Relaxed structures: HfTiO4

Films of HfTiO4 were cut with (001) or (100) faces. Each has the bulk's composition, and bare surfaces. Indices refer to the conventional cell of the ordered crystal (C2/m). The in-plane lattice was held at the bulk's, and all atoms relaxed.

HfTiO4 (C2/m), relaxed in PBEsol (VASP):
{"group": "C2/m", "cell": {"a": 12.598, "b": 3.845, "c": 6.741, "beta": 106.59}, "sites": [["Hf", "4i", 0.1976, 0, 0.2811], ["O", "4i", 0.0558, 0, 0.3681], ["O", "4i", 0.1322, 0.5, 0.6951], ["O", "4i", 0.1348, 0, 0.9834], ["O", "4i", 0.2431, 0.5, 0.3565], ["Ti", "4i", 0.0963, 0, 0.7034]]}

The (001) surface of HfTiO4 (C2/m), 12.9 Å film, relaxed in PBEsol (VASP):
24
Lattice="3.845 0 0 -1.9225 6.2988 0 0 0 24.2166" pbc="T T F"
O 0 1.848 6.492
O 1.923 4.29 6.611
O 0 5.931 6.753
Ti 0 0.11 7.001
Hf 0 3.783 7.047
O 0 0.197 8.784
O 0 3.651 8.971
Hf 1.923 6.274 10.705
Ti 0 3.701 10.779
O 1.923 4.176 10.846
O 0 5.845 11.183
O 0 1.931 11.258
O 0 3.844 12.959
O 1.923 6.228 13.034
O 1.923 1.599 13.37
Ti 0 2.073 13.438
Hf 0 5.799 13.511
O 0 2.123 15.245
O 0 5.577 15.433
Hf 0 1.991 17.17
Ti 0 5.665 17.216
O 1.923 6.142 17.463
O 1.923 1.484 17.605
O 0 3.927 17.725

The (100) surface of HfTiO4 (C2/m), 12.1 Å film, relaxed in PBEsol (VASP):
24
Lattice="3.845 0 0 0 6.7412 0 0 0 23.7262" pbc="T T F"
O 0 2.909 6.601
O 0 6.411 7.082
Ti 0 4.535 7.376
O 1.923 4.571 7.758
Hf 0 1.395 7.957
O 1.923 1.707 8.646
O 0 3.655 9.146
Hf 1.923 3.869 9.723
O 0 0.803 10.024
O 1.923 5.622 10.487
Ti 1.923 0.687 10.55
O 1.923 2.598 11.26
O 1.923 0.546 12.466
Ti 1.923 2.458 13.176
O 1.923 4.263 13.239
O 0 2.341 13.702
Hf 1.923 6.017 14.003
O 0 6.23 14.58
O 1.923 1.437 15.08
Hf 0 1.749 15.769
O 1.923 5.314 15.968
Ti 0 5.35 16.35
O 0 3.474 16.644
O 0 0.235 17.126
